Relaxed structures: Pb2SeTe

Films of Pb2SeTe with (110) faces were cut to different thicknesses. Each has the bulk's composition, and bare surfaces. Indices refer to the conventional cell of the ordered crystal (P4mm). On the cubic axes of the simpler crystal in which Se and Te aren't told apart, (110) is of the type {100}. The in-plane lattice was held at the bulk's, and all atoms relaxed.

Pb2SeTe (P4mm), relaxed in r2SCAN (VASP):
{"group": "P4mm", "cell": {"a": 4.502, "c": 6.455}, "sites": [["Pb", "1a", 0, 0, 0.718], ["Pb", "1b", 0.5, 0.5, 0.2514], ["Se", "1a", 0, 0, 0.266], ["Te", "1b", 0.5, 0.5, 0.7646]]}

Pb2SeTe (P4mm), relaxed in PBEsol (VASP):
{"group": "P4mm", "cell": {"a": 4.442, "c": 6.339}, "sites": [["Pb", "1a", 0, 0, 0.7233], ["Pb", "1b", 0.5, 0.5, 0.2539], ["Se", "1a", 0, 0, 0.2598], ["Te", "1b", 0.5, 0.5, 0.7631]]}

The (110) surface of Pb2SeTe (P4mm), 6.3 Å film, relaxed in r2SCAN (VASP):
8
Lattice="6.455 0 0 0 6.3667 0 0 0 16.1717" pbc="T T F"
Te 1.541 0 6.401
Pb 4.844 0 6.685
Se 4.74 3.183 6.707
Pb 1.785 3.183 6.76
Pb 1.785 0 9.412
Se 4.74 0 9.465
Pb 4.844 3.183 9.487
Te 1.541 3.183 9.771

The (110) surface of Pb2SeTe (P4mm), 6.3 Å film, relaxed in PBEsol (VASP):
8
Lattice="6.3387 0 0 0 6.2825 0 0 0 16.1717" pbc="T T F"
Te 1.547 0 6.343
Pb 4.749 0 6.726
Se 4.698 3.141 6.671
Pb 1.684 3.141 6.82
Pb 1.684 0 9.352
Pb 4.749 3.141 9.446
Se 4.698 0 9.5
Te 1.547 3.141 9.828

The (110) surface of Pb2SeTe (P4mm), 9.5 Å film, relaxed in r2SCAN (VASP):
12
Lattice="6.455 0 0 0 6.3667 0 0 0 19.3434" pbc="T T F"
Te 1.483 0 6.452
Pb 1.904 3.183 6.56
Pb 4.899 0 6.747
Se 4.706 3.183 6.662
Pb 1.699 0 9.672
Se 4.757 0 9.672
Te 1.5 3.183 9.672
Pb 4.791 3.183 9.672
Pb 4.899 0 12.597
Se 4.706 3.183 12.682
Pb 1.904 3.183 12.784
Te 1.483 0 12.891

The (110) surface of Pb2SeTe (P4mm), 9.5 Å film, relaxed in PBEsol (VASP):
12
Lattice="6.3387 0 0 0 6.2825 0 0 0 19.3434" pbc="T T F"
Te 1.485 0 6.485
Pb 1.848 3.141 6.6
Se 4.671 3.141 6.689
Pb 4.767 0 6.776
Pb 1.612 0 9.672
Se 4.696 0 9.672
Te 1.486 3.141 9.672
Pb 4.699 3.141 9.672
Pb 4.767 0 12.568
Pb 1.848 3.141 12.744
Se 4.671 3.141 12.655
Te 1.485 0 12.858

The (110) surface of Pb2SeTe (P4mm), 12.7 Å film, relaxed in r2SCAN (VASP):
16
Lattice="6.455 0 0 0 6.3667 0 0 0 22.5151" pbc="T T F"
Te 1.535 0 6.31
Pb 1.843 3.183 6.623
Pb 4.859 0 6.7
Se 4.734 3.183 6.69
Pb 1.768 0 9.416
Se 4.739 0 9.526
Pb 4.821 3.183 9.533
Te 1.521 3.183 9.67
Te 1.521 0 12.845
Pb 4.821 0 12.982
Se 4.739 3.183 12.989
Pb 1.768 3.183 13.099
Se 4.734 0 15.825
Pb 4.859 3.183 15.815
Pb 1.843 0 15.892
Te 1.535 3.183 16.205

The (110) surface of Pb2SeTe (P4mm), 12.7 Å film, relaxed in PBEsol (VASP):
16
Lattice="6.3387 0 0 0 6.2825 0 0 0 22.5151" pbc="T T F"
Te 1.534 0 6.325
Pb 1.767 3.141 6.728
Se 4.686 3.141 6.74
Pb 4.756 0 6.793
Pb 1.67 0 9.428
Se 4.696 0 9.619
Pb 4.728 3.141 9.589
Te 1.518 3.141 9.766
Te 1.518 0 12.749
Pb 4.728 0 12.926
Se 4.696 3.141 12.896
Pb 1.67 3.141 13.087
Pb 4.756 3.141 15.722
Pb 1.767 0 15.787
Se 4.686 0 15.776
Te 1.534 3.141 16.191
